HfZr3C2 (P-3m1)

The starting structure is a calculated one from the Alexandria database (agm005839892).

We optimised the atoms and lattice with plane-wave r2SCAN in VASP, keeping the symmetry. We then ran revTPSS (VASP) on the result. For comparison we relaxed it with PBEsol (VASP) and the machine-learned potential PET-OMAD-S.

Computing times, on virtual CPUs of a shared Intel Xeon server
Method | k-points | One run
r2SCAN (VASP) | 6×6×6 | 2.5 min on 4 CPUs
PBEsol (VASP) | 6×6×6 | 2.3 min on 2 CPUs
MS-B86bl (VASP) | 6×6×6 | 5.6 min on 2 CPUs
revTPSS (VASP) | 6×6×6 | 6.2 min on 2 CPUs
PET-OMAD-S | n/a | under 1 s on 1 CPU
One run is the wall time to compute the 12-atom cell from scratch, at fixed geometry with those k-points, plus any analysis of its bands, orbitals and charges, which differs between methods.

The formation energy's elemental references include diamond-cubic C. The density of states is a broadened average over interpolated bands, and can be 20% or more from the value at the Fermi level itself. The k-mesh alone can make changes of about 3% in the density of states, so its trend here is hardly resolved.

{"space_group": "P-3m1 (No. 164)", "abc_angstrom": [6.632, 6.632, 5.417], "angles": [90, 90, 120], "sites": [["C", "1a", 0, 0, 0], ["C", "3e", 0, 0.5, 0], ["Zr", "6i", 0.1663, 0.3326, 0.2363], ["Hf", "2d", 0.6667, 0.3333, 0.2255]]}

At 0 K, PBEsol finds no imaginary vibration at the zone centre.

Method | Formation energy (eV/atom) | Bulk modulus (GPa) | Density of states within 0.4 eV of E_F (states/eV per atom)
r2SCAN | −0.751 | n/a | 0.71
PBEsol | −0.660 | n/a | 0.80
PET-OMAD-S | −0.687 | 112 | n/a
revTPSS | n/a | n/a | 0.79